Relaxed structures: HfOSe

Biaxial strain was applied to HfOSe in the (110) plane. Positive strain is tensile. The atoms and the rest of the lattice relaxed, so that the only stress is the imposed one.

HfOSe (P4/nmm), relaxed in HSE06 (VASP):
{"group": "P4/nmm", "origin": 2, "cell": {"a": 3.612, "c": 6.64}, "sites": [["Hf", "2c", 0.25, 0.25, 0.8168], ["O", "2a", 0.25, 0.75, 0], ["Se", "2c", 0.25, 0.25, 0.3689]]}

HfOSe (P4/nmm), relaxed in PBEsol (VASP):
{"group": "P4/nmm", "origin": 2, "cell": {"a": 3.61, "c": 6.579}, "sites": [["Hf", "2c", 0.25, 0.25, 0.8154], ["O", "2a", 0.25, 0.75, 0], ["Se", "2c", 0.25, 0.25, 0.3711]]}

HfOSe (P4/nmm), -0.75% biaxial strain in the (110) plane, relaxed in HSE06 (VASP):
{"group": "Cmme", "cell": {"a": 5.07, "b": 5.133, "c": 6.59}, "sites": [["Hf", "4g", 0, 0.25, 0.1842], ["O", "4a", 0.25, 0, 0], ["Se", "4g", 0, 0.25, 0.6301]]}

HfOSe (P4/nmm), -0.75% biaxial strain in the (110) plane, relaxed in PBEsol (VASP):
{"group": "Cmme", "cell": {"a": 5.067, "b": 5.13, "c": 6.529}, "sites": [["Hf", "4g", 0, 0.25, 0.1854], ["O", "4a", 0.25, 0, 0], ["Se", "4g", 0, 0.25, 0.6282]]}

HfOSe (P4/nmm), -0.75% biaxial strain in the (110) plane, relaxed in r2SCAN (VASP):
{"group": "Cmme", "cell": {"a": 5.079, "b": 5.143, "c": 6.662}, "sites": [["Hf", "4g", 0, 0.25, 0.1829], ["O", "4a", 0.25, 0, 0], ["Se", "4g", 0, 0.25, 0.6326]]}

HfOSe (P4/nmm), -1.5% biaxial strain in the (110) plane, relaxed in HSE06 (VASP):
{"group": "Cmme", "cell": {"a": 5.032, "b": 5.158, "c": 6.54}, "sites": [["Hf", "4g", 0, 0.25, 0.185], ["O", "4a", 0.25, 0, 0], ["Se", "4g", 0, 0.25, 0.6293]]}

HfOSe (P4/nmm), -1.5% biaxial strain in the (110) plane, relaxed in PBEsol (VASP):
{"group": "Cmme", "cell": {"a": 5.029, "b": 5.156, "c": 6.48}, "sites": [["Hf", "4g", 0, 0.25, 0.186], ["O", "4a", 0.25, 0, 0], ["Se", "4g", 0, 0.25, 0.6277]]}

HfOSe (P4/nmm), -1.5% biaxial strain in the (110) plane, relaxed in r2SCAN (VASP):
{"group": "Cmme", "cell": {"a": 5.041, "b": 5.168, "c": 6.611}, "sites": [["Hf", "4g", 0, 0.25, 0.1839], ["O", "4a", 0.25, 0, 0], ["Se", "4g", 0, 0.25, 0.6315]]}

HfOSe (P4/nmm), -2.25% biaxial strain in the (110) plane, relaxed in HSE06 (VASP):
{"group": "Cmme", "cell": {"a": 4.994, "b": 5.184, "c": 6.49}, "sites": [["Hf", "4g", 0, 0.25, 0.1858], ["O", "4a", 0.25, 0, 0], ["Se", "4g", 0, 0.25, 0.6286]]}

HfOSe (P4/nmm), -2.25% biaxial strain in the (110) plane, relaxed in PBEsol (VASP):
{"group": "Cmme", "cell": {"a": 4.99, "b": 5.183, "c": 6.431}, "sites": [["Hf", "4g", 0, 0.25, 0.1866], ["O", "4a", 0.25, 0, 0], ["Se", "4g", 0, 0.25, 0.6272]]}

HfOSe (P4/nmm), -2.25% biaxial strain in the (110) plane, relaxed in r2SCAN (VASP):
{"group": "Cmme", "cell": {"a": 5.002, "b": 5.195, "c": 6.561}, "sites": [["Hf", "4g", 0, 0.25, 0.1848], ["O", "4a", 0.25, 0, 0], ["Se", "4g", 0, 0.25, 0.6306]]}

HfOSe (P4/nmm), -2.25% biaxial strain in the (110) plane, other dimensions held, relaxed in HSE06 (VASP):
{"group": "Cmme", "cell": {"a": 4.994, "b": 5.109, "c": 6.49}, "sites": [["Hf", "4g", 0, 0.25, 0.1864], ["O", "4a", 0.25, 0, 0], ["Se", "4g", 0, 0.25, 0.6284]]}

HfOSe (P4/nmm), -2.25% biaxial strain in the (110) plane, other dimensions held, relaxed in PBEsol (VASP):
{"group": "Cmme", "cell": {"a": 4.99, "b": 5.105, "c": 6.431}, "sites": [["Hf", "4g", 0, 0.25, 0.1874], ["O", "4a", 0.25, 0, 0], ["Se", "4g", 0, 0.25, 0.627]]}

HfOSe (P4/nmm), -2.25% biaxial strain in the (110) plane, other dimensions held, relaxed in r2SCAN (VASP):
{"group": "Cmme", "cell": {"a": 5.002, "b": 5.118, "c": 6.561}, "sites": [["Hf", "4g", 0, 0.25, 0.1855], ["O", "4a", 0.25, 0, 0], ["Se", "4g", 0, 0.25, 0.6304]]}
